Relaxed structures: C7H9NO6S

Hydrostatic pressure was applied to C7H9NO6S. The atoms and the lattice relaxed at each pressure.

C7H9NO6S (P-1), relaxed in r2SCAN+D3(BJ):
{"group": "P-1", "cell": {"a": 5.101, "b": 7.432, "c": 11.775, "alpha": 93.05, "beta": 95.48, "gamma": 91.78}, "sites": [["C", "2i", 0.007, 0.258, 0.5142], ["C", "2i", 0.0478, 0.2652, 0.3917], ["C", "2i", 0.0834, 0.7524, 0.2592], ["C", "2i", 0.1374, 0.3416, 0.7123], ["C", "2i", 0.1834, 0.3459, 0.5984], ["C", "2i", 0.2143, 0.8356, 0.4552], ["C", "2i", 0.2597, 0.8431, 0.3414], ["H", "2i", 0.0407, 0.2629, 0.9128], ["H", "2i", 0.177, 0.7587, 0.8188], ["H", "2i", 0.238, 0.8638, 0.1216], ["H", "2i", 0.2453, 0.6378, 0.1217], ["H", "2i", 0.2709, 0.4116, 0.7781], ["H", "2i", 0.2942, 0.3521, 0.2905], ["H", "2i", 0.3493, 0.9007, 0.5223], ["H", "2i", 0.3537, 0.42, 0.5749], ["H", "2i", 0.4281, 0.9177, 0.3161], ["N", "2i", 0.1354, 0.7484, 0.1397], ["O", "2i", 0.119, 0.7936, 0.6845], ["O", "2i", 0.2496, 0.7329, 0.8984], ["O", "2i", 0.276, 0.3402, 0.374], ["O", "2i", 0.3577, 0.0867, 0.1337], ["O", "2i", 0.3583, 0.4087, 0.1663], ["O", "2i", 0.3668, 0.2818, 0.9723], ["S", "2i", 0.4402, 0.2575, 0.0926]]}

C7H9NO6S (P-1), relaxed in rVV10:
{"group": "P-1", "cell": {"a": 5.134, "b": 7.462, "c": 11.894, "alpha": 92.74, "beta": 95.63, "gamma": 92.13}, "sites": [["C", "2i", 0.0093, 0.2577, 0.515], ["C", "2i", 0.05, 0.2645, 0.3931], ["C", "2i", 0.0818, 0.7515, 0.2591], ["C", "2i", 0.1404, 0.3418, 0.7124], ["C", "2i", 0.1865, 0.3458, 0.5989], ["C", "2i", 0.2131, 0.8356, 0.4542], ["C", "2i", 0.2589, 0.8425, 0.3409], ["H", "2i", 0.0421, 0.2646, 0.9131], ["H", "2i", 0.1711, 0.7597, 0.8185], ["H", "2i", 0.2393, 0.8616, 0.1211], ["H", "2i", 0.2428, 0.6342, 0.1226], ["H", "2i", 0.2751, 0.4121, 0.7776], ["H", "2i", 0.2974, 0.3526, 0.2916], ["H", "2i", 0.3493, 0.901, 0.5209], ["H", "2i", 0.3579, 0.4198, 0.5755], ["H", "2i", 0.4283, 0.9172, 0.3158], ["N", "2i", 0.1343, 0.7462, 0.1398], ["O", "2i", 0.1162, 0.7965, 0.6831], ["O", "2i", 0.2425, 0.732, 0.8982], ["O", "2i", 0.2794, 0.3421, 0.3753], ["O", "2i", 0.3605, 0.4094, 0.1662], ["O", "2i", 0.3608, 0.0842, 0.1354], ["O", "2i", 0.3691, 0.2803, 0.9719], ["S", "2i", 0.4426, 0.2566, 0.0928]]}

C7H9NO6S (P-1), at 0.5 GPa, relaxed in r2SCAN+D3(BJ):
{"group": "P-1", "cell": {"a": 5.031, "b": 7.377, "c": 11.755, "alpha": 93.12, "beta": 95.46, "gamma": 90.98}, "sites": [["C", "2i", 0.0083, 0.2581, 0.514], ["C", "2i", 0.0507, 0.2661, 0.3916], ["C", "2i", 0.0828, 0.7549, 0.2593], ["C", "2i", 0.1382, 0.3409, 0.7125], ["C", "2i", 0.1847, 0.3465, 0.5985], ["C", "2i", 0.2136, 0.8372, 0.4557], ["C", "2i", 0.2592, 0.8461, 0.3418], ["H", "2i", 0.0433, 0.2602, 0.9129], ["H", "2i", 0.167, 0.7583, 0.8187], ["H", "2i", 0.2366, 0.8683, 0.1217], ["H", "2i", 0.2489, 0.6409, 0.1214], ["H", "2i", 0.2715, 0.4114, 0.7786], ["H", "2i", 0.3003, 0.3535, 0.2909], ["H", "2i", 0.3484, 0.9027, 0.5231], ["H", "2i", 0.3553, 0.422, 0.5751], ["H", "2i", 0.4277, 0.9222, 0.3166], ["N", "2i", 0.1349, 0.752, 0.1397], ["O", "2i", 0.117, 0.7922, 0.685], ["O", "2i", 0.2403, 0.7333, 0.899], ["O", "2i", 0.2814, 0.3406, 0.3744], ["O", "2i", 0.3621, 0.4108, 0.1673], ["O", "2i", 0.3638, 0.087, 0.1332], ["O", "2i", 0.37, 0.285, 0.9725], ["S", "2i", 0.4459, 0.2589, 0.0926]]}

C7H9NO6S (P-1), at 0.5 GPa, relaxed in rVV10:
{"group": "P-1", "cell": {"a": 5.074, "b": 7.392, "c": 11.877, "alpha": 92.71, "beta": 95.7, "gamma": 91.44}, "sites": [["C", "2i", 0.0107, 0.2576, 0.5149], ["C", "2i", 0.0531, 0.264, 0.3931], ["C", "2i", 0.0806, 0.7528, 0.2591], ["C", "2i", 0.1419, 0.3418, 0.7123], ["C", "2i", 0.1883, 0.3465, 0.5988], ["C", "2i", 0.2126, 0.8368, 0.4545], ["C", "2i", 0.2584, 0.8443, 0.3411], ["H", "2i", 0.0457, 0.2631, 0.9131], ["H", "2i", 0.1607, 0.76, 0.8184], ["H", "2i", 0.2382, 0.8634, 0.1209], ["H", "2i", 0.2437, 0.6341, 0.1227], ["H", "2i", 0.2768, 0.4127, 0.7777], ["H", "2i", 0.3036, 0.3518, 0.2919], ["H", "2i", 0.3489, 0.9027, 0.5213], ["H", "2i", 0.36, 0.4215, 0.5754], ["H", "2i", 0.4282, 0.9199, 0.3159], ["N", "2i", 0.1329, 0.7476, 0.1398], ["O", "2i", 0.1137, 0.7973, 0.6836], ["O", "2i", 0.2327, 0.7321, 0.8985], ["O", "2i", 0.2849, 0.3409, 0.3757], ["O", "2i", 0.3641, 0.4095, 0.167], ["O", "2i", 0.3698, 0.0821, 0.1346], ["O", "2i", 0.3733, 0.2826, 0.9719], ["S", "2i", 0.4493, 0.2566, 0.0926]]}

C7H9NO6S (P-1), at 1 GPa, relaxed in r2SCAN+D3(BJ):
{"group": "P-1", "cell": {"a": 4.977, "b": 7.312, "c": 11.738, "alpha": 93.1, "beta": 95.44, "gamma": 90.2}, "sites": [["C", "2i", 0.0104, 0.2583, 0.5138], ["C", "2i", 0.054, 0.2669, 0.3916], ["C", "2i", 0.0802, 0.7573, 0.2594], ["C", "2i", 0.1407, 0.3398, 0.7125], ["C", "2i", 0.1871, 0.3467, 0.5984], ["C", "2i", 0.2119, 0.8381, 0.4561], ["C", "2i", 0.2572, 0.8484, 0.3421], ["H", "2i", 0.0481, 0.2569, 0.9129], ["H", "2i", 0.1572, 0.7569, 0.8184], ["H", "2i", 0.233, 0.8727, 0.1217], ["H", "2i", 0.2492, 0.6436, 0.121], ["H", "2i", 0.274, 0.4102, 0.7788], ["H", "2i", 0.3061, 0.3546, 0.2911], ["H", "2i", 0.347, 0.9036, 0.5237], ["H", "2i", 0.3576, 0.4233, 0.5751], ["H", "2i", 0.4257, 0.9255, 0.3168], ["N", "2i", 0.1319, 0.7555, 0.1397], ["O", "2i", 0.1142, 0.7909, 0.6855], ["O", "2i", 0.2309, 0.7322, 0.8992], ["O", "2i", 0.2866, 0.3409, 0.3747], ["O", "2i", 0.3648, 0.4123, 0.1679], ["O", "2i", 0.3735, 0.0861, 0.133], ["O", "2i", 0.3742, 0.2875, 0.9726], ["S", "2i", 0.4524, 0.26, 0.0926]]}

C7H9NO6S (P-1), at 1 GPa, relaxed in rVV10:
{"group": "P-1", "cell": {"a": 5.022, "b": 7.328, "c": 11.862, "alpha": 92.61, "beta": 95.76, "gamma": 90.65}, "sites": [["C", "2i", 0.0125, 0.2578, 0.5148], ["C", "2i", 0.0566, 0.2645, 0.3932], ["C", "2i", 0.0789, 0.7547, 0.2591], ["C", "2i", 0.1435, 0.3413, 0.7124], ["C", "2i", 0.19, 0.347, 0.5989], ["C", "2i", 0.2112, 0.8376, 0.4548], ["C", "2i", 0.257, 0.8463, 0.3412], ["H", "2i", 0.0494, 0.2604, 0.9132], ["H", "2i", 0.1506, 0.7592, 0.8182], ["H", "2i", 0.2357, 0.8669, 0.1208], ["H", "2i", 0.2447, 0.6359, 0.1225], ["H", "2i", 0.2782, 0.4123, 0.778], ["H", "2i", 0.31, 0.3518, 0.2924], ["H", "2i", 0.3474, 0.9037, 0.5218], ["H", "2i", 0.3617, 0.4231, 0.5755], ["H", "2i", 0.4267, 0.9229, 0.316], ["N", "2i", 0.1309, 0.7504, 0.1397], ["O", "2i", 0.1105, 0.7963, 0.684], ["O", "2i", 0.2234, 0.7316, 0.8989], ["O", "2i", 0.2905, 0.3404, 0.3763], ["O", "2i", 0.3674, 0.4101, 0.1679], ["O", "2i", 0.3771, 0.2852, 0.9722], ["O", "2i", 0.3801, 0.0805, 0.1342], ["S", "2i", 0.4559, 0.2572, 0.0927]]}

C7H9NO6S (P-1), at 1.5 GPa, relaxed in r2SCAN+D3(BJ):
{"group": "P-1", "cell": {"a": 4.932, "b": 7.241, "c": 11.726, "alpha": 87.02, "beta": 84.58, "gamma": 89.33}, "sites": [["C", "2i", 0.0129, 0.2589, 0.486], ["C", "2i", 0.0576, 0.2686, 0.6082], ["C", "2i", 0.0764, 0.7603, 0.7409], ["C", "2i", 0.1444, 0.3378, 0.2872], ["C", "2i", 0.1901, 0.3466, 0.4013], ["C", "2i", 0.2096, 0.8383, 0.544], ["C", "2i", 0.2541, 0.8505, 0.6581], ["H", "2i", 0.0544, 0.2523, 0.0869], ["H", "2i", 0.1474, 0.7539, 0.1822], ["H", "2i", 0.2276, 0.8783, 0.8785], ["H", "2i", 0.2475, 0.6472, 0.8798], ["H", "2i", 0.2779, 0.4077, 0.2208], ["H", "2i", 0.3119, 0.3561, 0.7084], ["H", "2i", 0.345, 0.9033, 0.4762], ["H", "2i", 0.3604, 0.424, 0.4247], ["H", "2i", 0.4224, 0.9285, 0.6834], ["N", "2i", 0.1272, 0.7601, 0.8607], ["O", "2i", 0.111, 0.7883, 0.3144], ["O", "2i", 0.2214, 0.73, 0.1009], ["O", "2i", 0.2919, 0.3417, 0.6247], ["O", "2i", 0.3668, 0.4137, 0.8313], ["O", "2i", 0.3788, 0.29, 0.027], ["O", "2i", 0.3862, 0.0847, 0.8669], ["S", "2i", 0.4596, 0.2612, 0.9071]]}

C7H9NO6S (P-1), at 1.5 GPa, relaxed in rVV10:
{"group": "P-1", "cell": {"a": 4.977, "b": 7.263, "c": 11.846, "alpha": 87.5, "beta": 84.23, "gamma": 89.78}, "sites": [["C", "2i", 0.0144, 0.2583, 0.4851], ["C", "2i", 0.0598, 0.2658, 0.6065], ["C", "2i", 0.0762, 0.7576, 0.7411], ["C", "2i", 0.1458, 0.3396, 0.2872], ["C", "2i", 0.192, 0.347, 0.4008], ["C", "2i", 0.2094, 0.838, 0.5451], ["C", "2i", 0.2547, 0.8484, 0.6588], ["H", "2i", 0.054, 0.2562, 0.0865], ["H", "2i", 0.141, 0.7568, 0.1822], ["H", "2i", 0.2315, 0.8724, 0.8793], ["H", "2i", 0.245, 0.6396, 0.8782], ["H", "2i", 0.2803, 0.4102, 0.2214], ["H", "2i", 0.3157, 0.3527, 0.7069], ["H", "2i", 0.3457, 0.9037, 0.4779], ["H", "2i", 0.3633, 0.424, 0.4241], ["H", "2i", 0.4242, 0.9259, 0.684], ["N", "2i", 0.1277, 0.7549, 0.8607], ["O", "2i", 0.1074, 0.7941, 0.3159], ["O", "2i", 0.2145, 0.7299, 0.101], ["O", "2i", 0.2956, 0.3407, 0.623], ["O", "2i", 0.3697, 0.4114, 0.8312], ["O", "2i", 0.3808, 0.2877, 0.0273], ["O", "2i", 0.3922, 0.0792, 0.8655], ["S", "2i", 0.4626, 0.2582, 0.9069]]}
